Relaxed structures: In3AlPSb3

One point defect at a time was put into In3AlPSb3: Sb-on-In antisite (site 3 of 3); P interstitial. The perfect cell has 32 atoms. Its lattice was held, and the atoms relaxed.

In3AlPSb3 (Pmm2), relaxed in r2SCAN:
{"group": "Pmm2", "cell": {"a": 4.452, "b": 4.452, "c": 12.586}, "sites": [["Al", "1a", 0, 0, 0.5064], ["In", "1a", 0, 0, 0.9814], ["In", "1d", 0.5, 0.5, 0.251], ["In", "1d", 0.5, 0.5, 0.7612], ["P", "1c", 0.5, 0, 0.8712], ["Sb", "1b", 0, 0.5, 0.1164], ["Sb", "1b", 0, 0.5, 0.6251], ["Sb", "1c", 0.5, 0, 0.3873]]}

In3AlPSb3 (Pmm2), relaxed in PBEsol:
{"group": "Pmm2", "cell": {"a": 4.431, "b": 4.434, "c": 12.512}, "sites": [["Al", "1b", 0, 0.5, 0.4936], ["In", "1b", 0, 0.5, 0.0189], ["In", "1c", 0.5, 0, 0.2384], ["In", "1c", 0.5, 0, 0.7493], ["P", "1a", 0, 0, 0.1286], ["Sb", "1a", 0, 0, 0.613], ["Sb", "1d", 0.5, 0.5, 0.3744], ["Sb", "1d", 0.5, 0.5, 0.8838]]}

A neutral Sb-on-In antisite (site 3 of 3) in In3AlPSb3 (Pmm2), 32-atom cell, relaxed in r2SCAN:
{"group": "Fmm2", "cell": {"a": 8.904, "b": 17.809, "c": 25.173}, "sites": [["Al", "16e", 0.247, 0.1251, 0.8795], ["In", "4a", 0, 0, 0.0063], ["In", "4a", 0, 0, 0.506], ["In", "4a", 0, 0, 0.7507], ["In", "8c", 0, 0.2496, 0.2506], ["In", "8c", 0, 0.25, 0.5052], ["In", "16e", 0.2491, 0.1269, 0.6142], ["P", "8c", 0, 0.1255, 0.0603], ["P", "8c", 0, 0.126, 0.5597], ["Sb", "4a", 0, 0, 0.2503], ["Sb", "8b", 0.25, 0.25, 0.1835], ["Sb", "8b", 0.25, 0.25, 0.438], ["Sb", "8c", 0, 0.1251, 0.8185], ["Sb", "8c", 0, 0.1295, 0.323], ["Sb", "8d", 0.241, 0, 0.6791], ["Sb", "8d", 0.2496, 0, 0.9382]]}

A neutral Sb-on-In antisite (site 3 of 3) in In3AlPSb3 (Pmm2), 32-atom cell, relaxed in PBEsol:
{"group": "Fmm2", "cell": {"a": 8.868, "b": 17.723, "c": 25.024}, "sites": [["Al", "16e", 0.2466, 0.125, 0.8795], ["In", "4a", 0, 0, 0.0065], ["In", "4a", 0, 0, 0.5065], ["In", "4a", 0, 0, 0.7509], ["In", "8c", 0, 0.2492, 0.2503], ["In", "8c", 0, 0.25, 0.0054], ["In", "16e", 0.2493, 0.1269, 0.614], ["P", "8c", 0, 0.1254, 0.0604], ["P", "8c", 0, 0.126, 0.5598], ["Sb", "4a", 0, 0, 0.25], ["Sb", "8b", 0.25, 0.25, 0.1833], ["Sb", "8b", 0.25, 0.25, 0.4381], ["Sb", "8c", 0, 0.1255, 0.8182], ["Sb", "8c", 0, 0.129, 0.3227], ["Sb", "8d", 0.2405, 0, 0.6792], ["Sb", "8d", 0.2499, 0, 0.9386]]}

A neutral P interstitial in In3AlPSb3 (Pmm2), 32-atom cell, spin-polarized, relaxed in r2SCAN:
33
Lattice="0 -8.9038 0 8.9046 4.4519 0 0 4.4519 12.5863" pbc="T T T"
Sb 2.305 0.102 1.431
Sb 6.691 -4.495 1.47
Sb 6.704 0.024 1.546
Sb 2.21 -4.352 1.57
In 2.293 -6.616 3.188
In 6.697 -2.253 3.155
In 2.208 -2.092 3.165
In 6.631 2.244 3.242
Sb 0.025 -6.679 4.834
Sb 0.014 -2.251 4.855
Sb 4.456 -2.208 4.85
Sb 4.444 2.252 4.99
Al 0.056 -0.016 6.269
Al 0.037 -4.47 6.36
Al 4.474 -4.37 6.426
Al 4.495 -0.041 6.408
Sb 2.219 0.058 7.821
Sb 6.788 4.454 7.762
Sb 2.224 -4.37 7.904
Sb 6.733 -0.02 7.879
In 1.758 -2.11 9.526
In 6.579 2.262 9.509
In 7.102 6.647 9.533
In 2.282 2.269 9.556
P 4.909 5.691 10.296
P 4.444 2.134 10.921
P 8.628 2.287 11.038
P 0.208 2.261 11.061
P 3.57 -1.933 11.307
In 0.031 -4.388 12.383
In 0.013 0.036 12.427
In 4.571 4.217 12.378
In 4.413 0.145 12.463

A neutral P interstitial in In3AlPSb3 (Pmm2), 32-atom cell, spin-polarized, relaxed in PBEsol (doubtful):
33
Lattice="0 -8.8677 0 8.8615 4.4339 0 0 4.4339 12.5122" pbc="T T T"
Sb 2.314 0.133 1.398
Sb 6.662 -4.462 1.465
Sb 2.226 -4.343 1.539
Sb 6.682 0.065 1.556
In 6.645 -2.222 3.13
In 2.193 -2.073 3.105
In 2.282 -6.58 3.174
In 6.588 2.271 3.253
Sb 0.016 -6.652 4.799
Sb 0.027 -2.261 4.819
Sb 4.412 -2.194 4.811
Sb 4.408 2.248 4.986
Al 0.08 -0.026 6.216
Al 0.046 -4.463 6.338
Al 4.449 -4.336 6.4
Al 4.478 -0.048 6.379
Sb 6.769 4.439 7.7
Sb 2.213 0.072 7.79
Sb 2.221 -4.317 7.885
Sb 6.703 -0.033 7.852
In 6.531 2.262 9.438
In 1.74 -2.068 9.507
In 2.26 2.281 9.504
In 7.06 6.6 9.501
P 4.846 5.585 10.119
P 4.415 2.113 10.858
P 0.202 2.261 11.014
P 8.556 2.293 10.984
P 3.553 -2.043 11.29
In 0.033 -4.351 12.31
In 4.591 4.208 12.292
In 0.017 0.04 12.361
In 4.412 0.082 12.351
